Relaxed structures: InGa7Se7S

One point defect at a time was put into InGa7Se7S: Se vacancy (site 1 of 7); Se vacancy (site 4 of 7). The perfect cell has 48 atoms. Its lattice was held, and the atoms relaxed.

A neutral Se vacancy (site 1 of 7) in InGa7Se7S (P3m1), 48-atom cell, relaxed in PBE+D3(BJ) (GPAW):
{"group": "P31m", "cell": {"a": 6.561, "c": 32.021}, "sites": [["Ga", "1a", 0, 0, 0.0896], ["Ga", "1a", 0, 0, 0.1661], ["Ga", "1a", 0, 0, 0.5843], ["Ga", "1a", 0, 0, 0.661], ["Ga", "2b", "1/3", "2/3", 0.0904], ["Ga", "2b", "1/3", "2/3", 0.1672], ["Ga", "2b", "1/3", "2/3", 0.5847], ["Ga", "2b", "1/3", "2/3", 0.6613], ["Ga", "3c", 0, 0.2818, 0.3319], ["Ga", "3c", 0, 0.3159, 0.4095], ["Ga", "3c", 0, 0.3333, 0.8353], ["In", "3c", 0, 0.3333, 0.9172], ["S", "1a", 0, 0, 0.9559], ["S", "2b", "1/3", "2/3", 0.9558], ["Se", "1a", 0, 0, 0.4525], ["Se", "1a", 0, 0, 0.7982], ["Se", "2b", "1/3", "2/3", 0.3003], ["Se", "2b", "1/3", "2/3", 0.4433], ["Se", "2b", "1/3", "2/3", 0.7982], ["Se", "3c", 0, 0.3312, 0.2038], ["Se", "3c", 0, 0.3329, 0.6982], ["Se", "3c", 0, 0.3343, 0.5476], ["Se", "3c", 0, 0.3345, 0.0533]]}

A neutral Se vacancy (site 4 of 7) in InGa7Se7S (P3m1), 48-atom cell, relaxed in PBE+D3(BJ) (GPAW):
{"group": "P31m", "cell": {"a": 6.561, "c": 32.021}, "sites": [["Ga", "1a", 0, 0, 0.0883], ["Ga", "1a", 0, 0, 0.1651], ["Ga", "1a", 0, 0, 0.5834], ["Ga", "1a", 0, 0, 0.6599], ["Ga", "2b", "1/3", "2/3", 0.088], ["Ga", "2b", "1/3", "2/3", 0.1647], ["Ga", "2b", "1/3", "2/3", 0.5823], ["Ga", "2b", "1/3", "2/3", 0.6591], ["Ga", "3c", 0, 0.2816, 0.4175], ["Ga", "3c", 0, 0.3157, 0.3399], ["Ga", "3c", 0, 0.3333, 0.8337], ["In", "3c", 0, 0.3333, 0.9156], ["S", "1a", 0, 0, 0.9542], ["S", "2b", "1/3", "2/3", 0.9542], ["Se", "1a", 0, 0, 0.297], ["Se", "1a", 0, 0, 0.7966], ["Se", "2b", "1/3", "2/3", 0.3063], ["Se", "2b", "1/3", "2/3", 0.4492], ["Se", "2b", "1/3", "2/3", 0.7966], ["Se", "3c", 0, 0.3312, 0.5458], ["Se", "3c", 0, 0.3329, 0.0512], ["Se", "3c", 0, 0.3343, 0.2018], ["Se", "3c", 0, 0.3345, 0.6963]]}
